Relaxed structures: Ta3V3B4

The amount of N in Ta3V3B4 was varied, by putting it in place of one B atom (site 1 of 2) in cells of 20 and 10 atoms. In each cell the atoms and the lattice relaxed.

N substituting for B (site 1 of 2) in Ta3V3B4 (P2/m), 12.5% N, relaxed in r2SCAN:
20
Lattice="0 -6.3081 0 -0.0679 -3.154 -5.9417 5.9618 3.154 0.0679" pbc="T T T"
Ta 5.875 -6.308 -5.858
Ta 5.885 -3.154 -5.866
B 3.605 -3.154 -5.21
N 3.758 -6.308 -4.941
Ta 1.924 -4.754 -4.841
Ta 1.924 -1.555 -4.841
V 4.861 -4.738 -3.922
V 4.861 -1.57 -3.922
B 0.613 -6.308 -3.582
B 0.619 -3.154 -3.591
V 2.958 -3.154 -2.953
V 2.96 0 -2.926
B 5.296 -3.154 -2.29
B 5.291 0 -2.279
V 1.021 -4.743 -1.959
V 1.021 -1.565 -1.959
Ta 3.981 -4.722 -1.055
Ta 3.981 -1.586 -1.055
B 2.136 -3.154 -0.874
B 2.262 0 -0.688

N substituting for B (site 1 of 2) in Ta3V3B4 (P2/m), 12.5% N, relaxed in PBEsol:
20
Lattice="0 -6.268 -0.0001 -0.0585 -3.1341 -5.9144 5.934 3.134 0.0585" pbc="T T T"
Ta 5.857 -6.268 -5.839
Ta 5.868 -3.134 -5.849
B 3.599 -3.134 -5.186
N 3.74 -6.268 -4.927
Ta 1.922 -4.725 -4.82
Ta 1.922 -1.543 -4.82
V 4.843 -4.71 -3.914
V 4.843 -1.558 -3.914
B 0.617 -6.268 -3.566
B 0.626 -3.134 -3.576
V 2.948 -3.134 -2.943
V 2.953 0 -2.918
B 5.27 -3.134 -2.29
B 5.265 0 -2.277
V 1.018 -4.714 -1.952
V 1.018 -1.554 -1.952
Ta 3.968 -4.691 -1.055
Ta 3.968 -1.578 -1.054
B 2.133 -3.134 -0.869
B 2.252 0 -0.694

N substituting for B (site 1 of 2) in Ta3V3B4 (P2/m), 25% N, relaxed in r2SCAN:
10
Lattice="0 -3.1287 0 0.1297 0.0001 5.9599 -5.9407 0 -0.129" pbc="T T T"
Ta -0.04 0 0.024
N -2.11 0 0.917
Ta -3.913 -1.564 0.963
V -0.957 -1.564 2
B -5.216 0 2.22
V -2.881 0 2.911
B -0.568 0 3.608
V -4.852 -1.564 3.843
Ta -1.884 -1.564 4.792
B -3.728 0 4.962

N substituting for B (site 1 of 2) in Ta3V3B4 (P2/m), 25% N, relaxed in PBEsol:
10
Lattice="0 -3.1087 -0.0001 0.1163 0.0002 5.9351 -5.9099 -0.0001 -0.1158" pbc="T T T"
Ta -0.038 0 0.023
N -2.108 -3.108 0.919
Ta -3.893 -1.554 0.969
V -0.969 -1.554 1.984
B -5.192 0 2.222
V -2.871 0 2.907
B -0.577 0 3.59
V -4.835 -1.554 3.836
Ta -1.877 -1.554 4.783
B -3.711 0 4.954
